Relaxed structures: MgZrPd2

In MgZrPd2, every Mg atom was replaced by Li, Zn or Ag. Each began in the structure of MgZrPd2, and the atoms and the lattice relaxed within its symmetry.

MgZrPd2 (P63/mmc), relaxed in optPBE-vdW (VASP):
{"group": "P6_3/mmc", "cell": {"a": 4.426, "c": 8.626}, "sites": [["Mg", "2a", 0, 0, 0], ["Pd", "4f", "1/3", "2/3", 0.5893], ["Zr", "2c", "1/3", "2/3", 0.25]]}

MgZrPd2 (P63/mmc), relaxed in vdW-DF-cx (VASP):
{"group": "P6_3/mmc", "cell": {"a": 4.379, "c": 8.481}, "sites": [["Mg", "2a", 0, 0, 0], ["Pd", "4f", "1/3", "2/3", 0.589], ["Zr", "2c", "1/3", "2/3", 0.25]]}

MgZrPd2 (P63/mmc), relaxed in r2SCAN+SOC (our DFT code):
{"group": "P6_3/mmc", "cell": {"a": 4.39, "c": 8.56}, "sites": [["Mg", "2a", 0, 0, 0], ["Pd", "4f", "1/3", "2/3", 0.5892], ["Zr", "2c", "1/3", "2/3", 0.25]]}

MgZrPd2 (P63/mmc), relaxed in LDA (SIESTA):
{"group": "P6_3/mmc", "cell": {"a": 4.336, "c": 8.384}, "sites": [["Mg", "2a", 0, 0, 0], ["Pd", "4f", "1/3", "2/3", 0.5889], ["Zr", "2c", "1/3", "2/3", 0.25]]}

LiZrPd2 (P63/mmc), relaxed in PBEsol (our DFT code):
{"group": "P6_3/mmc", "cell": {"a": 4.206, "c": 8.48}, "sites": [["Li", "2a", 0, 0, 0], ["Pd", "4f", "1/3", "2/3", 0.5885], ["Zr", "2c", "1/3", "2/3", 0.25]]}

LiZrPd2 (P63/mmc), relaxed in vdW-DF-cx (VASP):
{"group": "P6_3/mmc", "cell": {"a": 4.215, "c": 8.516}, "sites": [["Li", "2a", 0, 0, 0], ["Pd", "4f", "1/3", "2/3", 0.5889], ["Zr", "2c", "1/3", "2/3", 0.25]]}

LiZrPd2 (P63/mmc), relaxed in r2SCAN+SOC (our DFT code):
{"group": "P6_3/mmc", "cell": {"a": 4.232, "c": 8.568}, "sites": [["Li", "2a", 0, 0, 0], ["Pd", "4f", "1/3", "2/3", 0.5891], ["Zr", "2c", "1/3", "2/3", 0.25]]}

LiZrPd2 (P63/mmc), relaxed in HSE06 (our DFT code):
{"group": "P6_3/mmc", "cell": {"a": 4.212, "c": 8.622}, "sites": [["Li", "2a", 0, 0, 0], ["Pd", "4f", "1/3", "2/3", 0.5899], ["Zr", "2c", "1/3", "2/3", 0.25]]}

LiZrPd2 (P63/mmc), relaxed in LDA (SIESTA):
{"group": "P6_3/mmc", "cell": {"a": 4.16, "c": 8.427}, "sites": [["Li", "2a", 0, 0, 0], ["Pd", "4f", "1/3", "2/3", 0.5882], ["Zr", "2c", "1/3", "2/3", 0.25]]}

ZnZrPd2 (P63/mmc), relaxed in vdW-DF-cx (VASP):
{"group": "P6_3/mmc", "cell": {"a": 4.269, "c": 8.464}, "sites": [["Pd", "4f", "1/3", "2/3", 0.5875], ["Zn", "2a", 0, 0, 0], ["Zr", "2c", "1/3", "2/3", 0.25]]}

ZnZrPd2 (P63/mmc), relaxed in r2SCAN+SOC (our DFT code):
{"group": "P6_3/mmc", "cell": {"a": 4.28, "c": 8.542}, "sites": [["Pd", "4f", "1/3", "2/3", 0.5876], ["Zn", "2a", 0, 0, 0], ["Zr", "2c", "1/3", "2/3", 0.25]]}

ZnZrPd2 (P63/mmc), relaxed in HSE06 (our DFT code):
{"group": "P6_3/mmc", "cell": {"a": 4.291, "c": 8.535}, "sites": [["Pd", "4f", "1/3", "2/3", 0.5877], ["Zn", "2a", 0, 0, 0], ["Zr", "2c", "1/3", "2/3", 0.25]]}

ZnZrPd2 (P63/mmc), relaxed in LDA (SIESTA):
{"group": "P6_3/mmc", "cell": {"a": 4.219, "c": 8.362}, "sites": [["Pd", "4f", "1/3", "2/3", 0.5873], ["Zn", "2a", 0, 0, 0], ["Zr", "2c", "1/3", "2/3", 0.25]]}

AgZrPd2 (P63/mmc), relaxed in PBEsol (our DFT code):
{"group": "P6_3/mmc", "cell": {"a": 4.418, "c": 8.272}, "sites": [["Ag", "2a", 0, 0, 0], ["Pd", "4f", "1/3", "2/3", 0.5886], ["Zr", "2c", "1/3", "2/3", 0.25]]}

AgZrPd2 (P63/mmc), relaxed in optPBE-vdW (VASP):
{"group": "P6_3/mmc", "cell": {"a": 4.497, "c": 8.42}, "sites": [["Ag", "2a", 0, 0, 0], ["Pd", "4f", "1/3", "2/3", 0.5899], ["Zr", "2c", "1/3", "2/3", 0.25]]}

AgZrPd2 (P63/mmc), relaxed in vdW-DF-cx (VASP):
{"group": "P6_3/mmc", "cell": {"a": 4.422, "c": 8.288}, "sites": [["Ag", "2a", 0, 0, 0], ["Pd", "4f", "1/3", "2/3", 0.589], ["Zr", "2c", "1/3", "2/3", 0.25]]}

AgZrPd2 (P63/mmc), relaxed in r2SCAN+SOC (our DFT code):
{"group": "P6_3/mmc", "cell": {"a": 4.446, "c": 8.367}, "sites": [["Ag", "2a", 0, 0, 0], ["Pd", "4f", "1/3", "2/3", 0.5897], ["Zr", "2c", "1/3", "2/3", 0.25]]}

AgZrPd2 (P63/mmc), relaxed in HSE06 (our DFT code):
{"group": "P6_3/mmc", "cell": {"a": 4.454, "c": 8.354}, "sites": [["Ag", "2a", 0, 0, 0], ["Pd", "4f", "1/3", "2/3", 0.5894], ["Zr", "2c", "1/3", "2/3", 0.25]]}

AgZrPd2 (P63/mmc), relaxed in LDA (SIESTA):
{"group": "P6_3/mmc", "cell": {"a": 4.38, "c": 8.21}, "sites": [["Ag", "2a", 0, 0, 0], ["Pd", "4f", "1/3", "2/3", 0.589], ["Zr", "2c", "1/3", "2/3", 0.25]]}

ZnZrPd2 (P63/mmc), held on the lattice of MgZrPd2, relaxed in r2SCAN (our DFT code):
{"group": "P6_3/mmc", "cell": {"a": 4.39, "c": 8.563}, "sites": [["Pd", "4f", "1/3", "2/3", 0.5862], ["Zn", "2a", 0, 0, 0], ["Zr", "2c", "1/3", "2/3", 0.25]]}

ZnZrPd2 (P63/mmc), held on the lattice of MgZrPd2, relaxed in PBEsol (our DFT code):
{"group": "P6_3/mmc", "cell": {"a": 4.377, "c": 8.449}, "sites": [["Pd", "4f", "1/3", "2/3", 0.5856], ["Zn", "2a", 0, 0, 0], ["Zr", "2c", "1/3", "2/3", 0.25]]}

ZnZrPd2 (P63/mmc), held on the lattice of MgZrPd2, relaxed in vdW-DF-cx (VASP):
{"group": "P6_3/mmc", "cell": {"a": 4.38, "c": 8.481}, "sites": [["Pd", "4f", "1/3", "2/3", 0.5862], ["Zn", "2a", 0, 0, 0], ["Zr", "2c", "1/3", "2/3", 0.25]]}

ZnZrPd2 (P63/mmc), held on the lattice of MgZrPd2, relaxed in r2SCAN+SOC (our DFT code):
{"group": "P6_3/mmc", "cell": {"a": 4.39, "c": 8.56}, "sites": [["Pd", "4f", "1/3", "2/3", 0.5862], ["Zn", "2a", 0, 0, 0], ["Zr", "2c", "1/3", "2/3", 0.25]]}

ZnZrPd2 (P63/mmc), held on the lattice of MgZrPd2, relaxed in HSE06 (our DFT code):
{"group": "P6_3/mmc", "cell": {"a": 4.389, "c": 8.554}, "sites": [["Pd", "4f", "1/3", "2/3", 0.5863], ["Zn", "2a", 0, 0, 0], ["Zr", "2c", "1/3", "2/3", 0.25]]}

ZnZrPd2 (P63/mmc), held on the lattice of MgZrPd2, relaxed in LDA (SIESTA):
{"group": "P6_3/mmc", "cell": {"a": 4.336, "c": 8.385}, "sites": [["Pd", "4f", "1/3", "2/3", 0.5859], ["Zn", "2a", 0, 0, 0], ["Zr", "2c", "1/3", "2/3", 0.25]]}
